Relaxed structures: In7As3Sb4

In In7As3Sb4, every In atom was replaced by Al or Ga. Each began in the structure of In7As3Sb4, and the atoms and the lattice relaxed within its symmetry.

In7As3Sb4 (Cm), relaxed in PBEsol:
{"group": "Cm", "cell": {"a": 19.449, "b": 4.485, "c": 10.969, "beta": 111.79}, "sites": [["As", "2a", 0.076, 0.5, 0.4723], ["As", "2a", 0.2853, 0, 0.6075], ["As", "2a", 0.4952, 0.5, 0.7409], ["In", "2a", 0.0017, 0, 0.9859], ["In", "2a", 0.0599, 0.5, 0.7023], ["In", "2a", 0.1443, 0, 0.4439], ["In", "2a", 0.2185, 0.5, 0.147], ["In", "2a", 0.2821, 0, 0.8456], ["In", "2a", 0.354, 0.5, 0.5806], ["In", "2a", 0.44, 0, 0.2936], ["Sb", "2a", 0.1433, 0, 0.1854], ["Sb", "2a", 0.2072, 0.5, 0.8848], ["Sb", "2a", 0.3639, 0.5, 0.3307], ["Sb", "2a", 0.4284, 0, 0.0296]]}

Al7As3Sb4 (Cm), relaxed in PBEsol:
{"group": "Cm", "cell": {"a": 18.264, "b": 4.211, "c": 10.305, "beta": 111.76}, "sites": [["Al", "2a", 0.0016, 0, 0.9838], ["Al", "2a", 0.0587, 0.5, 0.7007], ["Al", "2a", 0.1447, 0, 0.4464], ["Al", "2a", 0.2186, 0.5, 0.1474], ["Al", "2a", 0.2816, 0, 0.8432], ["Al", "2a", 0.3541, 0.5, 0.5818], ["Al", "2a", 0.4417, 0, 0.2954], ["As", "2a", 0.0768, 0.5, 0.4739], ["As", "2a", 0.2855, 0, 0.607], ["As", "2a", 0.4947, 0.5, 0.7396], ["Sb", "2a", 0.1431, 0, 0.1866], ["Sb", "2a", 0.2062, 0.5, 0.8835], ["Sb", "2a", 0.3647, 0.5, 0.3318], ["Sb", "2a", 0.4281, 0, 0.0289]]}

Ga7As3Sb4 (Cm), relaxed in PBEsol:
{"group": "Cm", "cell": {"a": 18.177, "b": 4.194, "c": 10.252, "beta": 111.79}, "sites": [["As", "2a", 0.0759, 0.5, 0.4728], ["As", "2a", 0.2853, 0, 0.6079], ["As", "2a", 0.4949, 0.5, 0.7408], ["Ga", "2a", 0.0015, 0, 0.9849], ["Ga", "2a", 0.0595, 0.5, 0.7018], ["Ga", "2a", 0.1445, 0, 0.4448], ["Ga", "2a", 0.2186, 0.5, 0.1471], ["Ga", "2a", 0.2819, 0, 0.8446], ["Ga", "2a", 0.3541, 0.5, 0.5811], ["Ga", "2a", 0.4406, 0, 0.2944], ["Sb", "2a", 0.1434, 0, 0.1852], ["Sb", "2a", 0.2072, 0.5, 0.8845], ["Sb", "2a", 0.3642, 0.5, 0.3308], ["Sb", "2a", 0.4284, 0, 0.0292]]}

Ga7As3Sb4 (Cm), held on the lattice of In7As3Sb4, relaxed in r2SCAN:
{"group": "Cm", "cell": {"a": 19.558, "b": 4.505, "c": 11.026, "beta": 111.81}, "sites": [["As", "2a", 0.0734, 0.5, 0.4715], ["As", "2a", 0.2851, 0, 0.61], ["As", "2a", 0.4956, 0.5, 0.7436], ["Ga", "2a", 0.0623, 0.5, 0.7036], ["Ga", "2a", 0.1443, 0, 0.4433], ["Ga", "2a", 0.2169, 0.5, 0.145], ["Ga", "2a", 0.283, 0, 0.844], ["Ga", "2a", 0.3562, 0.5, 0.5823], ["Ga", "2a", 0.4383, 0, 0.296], ["Ga", "2a", 0.5, 0.5, 0.985], ["Sb", "2a", 0.1433, 0, 0.1816], ["Sb", "2a", 0.2101, 0.5, 0.8851], ["Sb", "2a", 0.3623, 0.5, 0.3293], ["Sb", "2a", 0.4291, 0, 0.0297]]}

Ga7As3Sb4 (Cm), held on the lattice of In7As3Sb4, relaxed in PBEsol:
{"group": "Cm", "cell": {"a": 19.449, "b": 4.485, "c": 10.969, "beta": 111.79}, "sites": [["As", "2a", 0.0736, 0.5, 0.4715], ["As", "2a", 0.2851, 0, 0.6097], ["As", "2a", 0.4957, 0.5, 0.7435], ["Ga", "2a", 0.0001, 0, 0.9851], ["Ga", "2a", 0.0621, 0.5, 0.7036], ["Ga", "2a", 0.1443, 0, 0.4433], ["Ga", "2a", 0.2169, 0.5, 0.1451], ["Ga", "2a", 0.283, 0, 0.8442], ["Ga", "2a", 0.356, 0.5, 0.5822], ["Ga", "2a", 0.4384, 0, 0.2958], ["Sb", "2a", 0.1433, 0, 0.1817], ["Sb", "2a", 0.21, 0.5, 0.8852], ["Sb", "2a", 0.3624, 0.5, 0.3293], ["Sb", "2a", 0.4291, 0, 0.0299]]}
